Monoclinic CsRb3AuI2Cl from first principles

CsRb3AuI2Cl was modelled from Rb4AuI2Cl (P2/m) by replacing 25% of the Rb by Cs in an ordered pattern.

Method
Structure relaxed by r2SCAN in our DFT code. Also run on that structure: the hybrid HSE06 (Quantum ESPRESSO). Relaxed separately: PBEsol (our DFT code) and the machine-learned potential SevenNet-l3i5+D3(BJ).

Computing times, on virtual CPUs of a shared AMD EPYC server
Method | k-points | One run
r2SCAN (our DFT code) | 3×5×3 | 2.1 min on 1 CPU
PBEsol (our DFT code) | 3×5×3 | 53 s on 1 CPU
DSH (our DFT code) | 2×3×2 | 2.7 min on 1 CPU
HSE06 (Quantum ESPRESSO) | 2×3×2 | not given
SevenNet-l3i5+D3(BJ) | n/a | under 1 s on 1 CPU
One run is the wall time to compute the 8-atom cell from scratch, at fixed geometry with those k-points, plus any analysis of its bands, orbitals and charges, which differs between methods. One run of DSH (our DFT code) leaves out the run for its permittivity.

The HSE06 k-mesh misses a band edge, which was reached by a step of 0.45 eV along the r2SCAN bands. Spin-orbit coupling is left out of the properties listed below, though the crystal holds I. The formation energy's elemental references include the I2 molecule.

Structure
The crystal is monoclinic (Pm). Its primitive cell in extended XYZ format, in Å:
8
Lattice="8.807 0 0.0061 0 5.0689 0 -2.9264 0 8.3192" pbc="T T T"
Cl 7.291 2.534 4.076
Cs -0.193 0 6.128
Rb 6.055 0 2.207
Rb 1.306 2.534 2.087
Rb 4.57 2.534 6.237
I 4.469 2.534 0.079
I 2.995 0 4.131
Au 8.763 0 0.042

Properties
Property | r2SCAN | HSE06 | PBEsol | SevenNet-l3i5+D3(BJ)
Band gap (eV) | 3.62 | 3.96 | 3.29 | n/a
Formation energy (eV/atom) | −1.540 | n/a | −1.332 | −1.439
Volume per atom (Å³) | 46.43 | n/a | 44.43 | 44.98
Bulk modulus (GPa) | n/a | n/a | 12 | 13
Mean electronic permittivity | 2.78 | n/a | 3.01 | n/a
Shear modulus (GPa) | n/a | n/a | 6 | 5

In r2SCAN the gap is direct; the valence edge is mainly Au s; the conduction edge is mainly Rb s.

Stability
At 0 K, r2SCAN finds a vibration that is very soft or unstable.